Tetragonal MgLa2GeO6 from first principles

The starting structure is that of LaAlO3 (Pm-3m), with Al replaced by equal parts of Mg and Ge in one ordered arrangement.

Method
VASP relaxed the cell in PBEsol, with PBE PAW potentials (O, Mg, Ge_d, La), a 520 eV cutoff, Gaussian smearing of 0.1 eV. That geometry also served for the hybrid PBE0@PBE (GPAW). A copy was also relaxed with the machine-learned potential MACE-MPA-0.

Computing times, on virtual CPUs of a shared server
Method | k-points | One run
PBEsol (VASP) | 8×8×4 | not given
MS2 (VASP) | 8×8×4 | not given
PBE0@PBE (GPAW) | 4×4×2 | 11 min on 2 CPUs
MACE-MPA-0 | n/a | under 1 s on 1 CPU
One run is the wall time to compute the 10-atom cell from scratch, at fixed geometry with those k-points, plus any analysis of its bands, orbitals and charges, which differs between methods.

A machine-learned potential finds that this structure, once disturbed, distorts and gains at least 53 meV per atom.

Structure
The crystal is tetragonal (P4/mmm). Its primitive cell in extended XYZ format, in Å:
10
Lattice="3.8681 0 0 0 3.8681 0 0 0 7.6662" pbc="T T T"
O 1.934 0 0
O 0 1.934 0
O 0 0 1.805
O 1.934 0 3.833
O 0 1.934 3.833
O 0 0 5.861
Mg 0 0 3.833
Ge 0 0 0
La 1.934 1.934 2.064
La 1.934 1.934 5.602

Mg has 6 O at 1.93 to 2.03 Å; Ge has 6 O at 1.81 to 1.93 Å.

Properties
Property | Method and value
Band gap (eV) | PBEsol gives 2.96, PBE0@PBE gives 5.47
Formation energy (eV/atom) | PBEsol gives −2.879, MACE-MPA-0 gives −2.888
Volume per atom (Å³) | PBEsol gives 11.47, MACE-MPA-0 gives 11.93
Bulk modulus (GPa) | MACE-MPA-0 gives 167
Harmonic-mean electron mass (m_e) | PBEsol gives 0.512

In PBEsol the gap is direct; the valence edge is mainly O p.

Stability
At 0 K, MACE-MPA-0 finds it unstable, with imaginary vibration in a supercell of 40 atoms (down to 213i cm⁻¹).